Relaxed structures: Cd2HgSeTe2

In Cd2HgSeTe2, every Hg atom was replaced by Be or Mg. Each began in the structure of Cd2HgSeTe2, and the atoms and the lattice relaxed within its symmetry.

Cd2HgSeTe2 (Imm2), relaxed in LDA (GPAW):
{"group": "Imm2", "cell": {"a": 4.46, "b": 4.462, "c": 18.675}, "sites": [["Cd", "2a", 0, 0, 0.0005], ["Cd", "2a", 0, 0, 0.6738], ["Hg", "2a", 0, 0, 0.3264], ["Se", "2b", 0, 0.5, 0.2483], ["Te", "2b", 0, 0.5, 0.5872], ["Te", "2b", 0, 0.5, 0.9139]]}

Cd2HgSeTe2 (Imm2), relaxed in r2SCAN-L (VASP):
{"group": "Imm2", "cell": {"a": 4.586, "b": 4.59, "c": 19.202}, "sites": [["Cd", "2a", 0, 0, 0.0006], ["Cd", "2a", 0, 0, 0.6742], ["Hg", "2a", 0, 0, 0.326], ["Se", "2b", 0, 0.5, 0.248], ["Te", "2b", 0, 0.5, 0.5874], ["Te", "2b", 0, 0.5, 0.9138]]}

Cd2MgSeTe2 (Imm2), relaxed in LDA (GPAW):
{"group": "Imm2", "cell": {"a": 4.433, "b": 4.442, "c": 18.446}, "sites": [["Cd", "2a", 0, 0, 0.6756], ["Cd", "2a", 0, 0, 0.999], ["Mg", "2a", 0, 0, 0.3236], ["Se", "2b", 0, 0.5, 0.2532], ["Te", "2b", 0, 0.5, 0.5878], ["Te", "2b", 0, 0.5, 0.9109]]}

Cd2MgSeTe2 (Imm2), relaxed in r2SCAN-L (VASP):
{"group": "Imm2", "cell": {"a": 4.514, "b": 4.53, "c": 18.932}, "sites": [["Cd", "2b", 0, 0.5, 0.002], ["Cd", "2b", 0, 0.5, 0.3228], ["Mg", "2b", 0, 0.5, 0.6763], ["Se", "2a", 0, 0, 0.2445], ["Te", "2a", 0, 0, 0.5921], ["Te", "2a", 0, 0, 0.9122]]}
